Computed properties of MnNiSTe (R3m)

The starting structure is a calculated one from the Alexandria database (agm005191245).

Structure relaxed by r2SCAN+rVV10 in our DFT code. Also run on that structure: TM (VASP) and LDA (VASP). Relaxed separately: rVV10 (our DFT code).

Computing times, on virtual CPUs of a shared AMD EPYC server
Method | k-points | One run
r2SCAN+rVV10 (our DFT code) | 11×11×11 | 2.5 min on 2 CPUs
r2SCAN+rVV10 (VASP) | 11×11×11 | not given
rVV10 (our DFT code) | 11×11×11 | 1.7 min on 1 CPU
LDA (VASP) | 11×11×11 | not given
TM (VASP) | 11×11×11 | not given
r2SCAN (our DFT code) | 11×11×11 | 2.4 min on 1 CPU
TASK (VASP) | 11×11×11 | not given
One run is the wall time to compute the 4-atom cell from scratch, at fixed geometry with those k-points, plus any analysis of its bands, orbitals and charges, which differs between methods.

r2SCAN+rVV10 tends to overstate a metal's moments. The formation energy's elemental references include antiferromagnetic fcc Mn and the S8 molecule. The Fermi velocity is from interpolated bands, which at times puts it 10 to 20% too low. TM is Tao and Mo's meta-GGA, which comes from an expansion of the density matrix. The density of states is a broadened average over interpolated bands, and can be 20% or more from the value at the Fermi level itself. Bulk MnNiSTe was computed with parallel spins. At its relaxed geometry under rVV10, the lower of two antiparallel starts ends within 15 meV per magnetic atom, so the true order is left open.

The crystal is trigonal, R3m (No. 160, hexagonal axes), with a = 3.900 Å, c = 18.621 Å. Its sites are S 3a (0, 0, 0.1155); Mn 3a (0, 0, 0.4010); Ni 3a (0, 0, 0.9970); Te 3a (0, 0, 0.6091).

Property | r2SCAN+rVV10 | rVV10 | TM | LDA
Formation energy (eV/atom) | −0.572 | −0.334 | n/a | n/a
Spin moment per atom (μB) | 0.90 | 0.86 | 0.89 | 0.85
Volume per atom (Å³) | 20.44 | 20.57 | n/a | n/a
Density of states at E_F (states/eV per atom) | 0.44 | 0.56 | 0.53 | 0.58
Mean Fermi velocity (10⁵ m/s) | 4.2 | 3.5 | 3.8 | 3.5

It has no band gap in r2SCAN+rVV10. The hybrid HSE06 in our DFT code has no result, as its electronic state failed the program's own checks. The hybrid HSE06 in the program VASP has no result, as it failed a test of convergence.